Trigonal AuAlS2 from first principles

AuAlS2 was derived from AuAlTe2 (R3m; itself made from CdTe by substitution) by replacing Te by S.

VASP relaxed the cell in PBEsol, with PBE PAW potentials (Al, S, Au), a 450 eV cutoff, Gaussian smearing of 0.1 eV. A copy was also relaxed with the machine-learned potential PET-OMat-S.

Computing times, on virtual CPUs of a shared server
Method | k-points | One run
PBEsol (VASP) | 12×12×12 | 2.6 min on 1 CPU
LAK (VASP) | 12×12×12 | 8.2 min on 2 CPUs
PET-OMat-S | n/a | under 1 s on 1 CPU
One run is the wall time to compute the 4-atom cell from scratch, at fixed geometry with those k-points, plus any analysis of its bands, orbitals and charges, which differs between methods.

A machine-learned potential finds that this structure, once disturbed, distorts and gains at least 67 meV per atom. The density of states is a broadened average over interpolated bands, and can be 20% or more from the value at the Fermi level itself. The formation energy's elemental references include the S8 molecule.

The crystal is trigonal (R3m). Its primitive cell in fractional coordinates:
a, b, c = 4.008, 4.008, 6.609 Å; α, β, γ = 90°, 107.65°, 120°
Al 0.9815 0.4908 0.4723
S 0.73 0.865 0.595
S 0.7426 0.3713 0.1139
Au 0.0459 0.023 0.0689

Property | PBEsol | PET-OMat-S
Formation energy (eV/atom) | −0.454 | −0.457
Volume per atom (Å³) | 21.53 | 23.82
Bulk modulus (GPa) | n/a | 34
Density of states at E_F (states/eV per atom) | 0.15 | n/a

It has no band gap in PBEsol, and the states at the Fermi level are mainly Au d and S p.

At 0 K, PET-OMat-S finds it unstable, with imaginary vibration in a supercell of 16 atoms (down to 29i cm⁻¹).